Relaxed structures: Cd5Zn2S7

In Cd5Zn2S7, every Zn atom was replaced by Be, Mg or Hg. Each began in the structure of Cd5Zn2S7, and the atoms and the lattice relaxed within its symmetry.

Cd5Zn2S7 (R3m), relaxed in LDA (CP2K):
{"group": "R3m", "cell": {"a": 3.987, "c": 69.214}, "sites": [["Cd", "3a", 0, 0, 0.0007], ["Cd", "3a", 0, 0, 0.1424], ["Cd", "3a", 0, 0, 0.2843], ["Cd", "3a", 0, 0, 0.568], ["Cd", "3a", 0, 0, 0.717], ["S", "3a", 0, 0, 0.1062], ["S", "3a", 0, 0, 0.2483], ["S", "3a", 0, 0, 0.3971], ["S", "3a", 0, 0, 0.5317], ["S", "3a", 0, 0, 0.6809], ["S", "3a", 0, 0, 0.8227], ["S", "3a", 0, 0, 0.9646], ["Zn", "3a", 0, 0, 0.4303], ["Zn", "3a", 0, 0, 0.8558]]}

Cd5Mg2S7 (R3m), relaxed in PBEsol (VASP):
{"group": "R3m", "cell": {"a": 4.091, "c": 69.957}, "sites": [["Cd", "3a", 0, 0, 0.2845], ["Cd", "3a", 0, 0, 0.4301], ["Cd", "3a", 0, 0, 0.7148], ["Cd", "3a", 0, 0, 0.8573], ["Cd", "3a", 0, 0, 0.9996], ["Mg", "3a", 0, 0, 0.1432], ["Mg", "3a", 0, 0, 0.5704], ["S", "3a", 0, 0, 0.0357], ["S", "3a", 0, 0, 0.1781], ["S", "3a", 0, 0, 0.3205], ["S", "3a", 0, 0, 0.4662], ["S", "3a", 0, 0, 0.6053], ["S", "3a", 0, 0, 0.7509], ["S", "3a", 0, 0, 0.8934]]}

Cd5Hg2S7 (R3m), relaxed in LDA (CP2K):
{"group": "R3m", "cell": {"a": 4.111, "c": 70.334}, "sites": [["Cd", "3a", 0, 0, 0.143], ["Cd", "3a", 0, 0, 0.2858], ["Cd", "3a", 0, 0, 0.5716], ["Cd", "3a", 0, 0, 0.7142], ["Cd", "3a", 0, 0, 0], ["Hg", "3a", 0, 0, 0.4285], ["Hg", "3a", 0, 0, 0.8572], ["S", "3a", 0, 0, 0.1072], ["S", "3a", 0, 0, 0.2501], ["S", "3a", 0, 0, 0.3926], ["S", "3a", 0, 0, 0.5359], ["S", "3a", 0, 0, 0.6785], ["S", "3a", 0, 0, 0.8213], ["S", "3a", 0, 0, 0.9643]]}
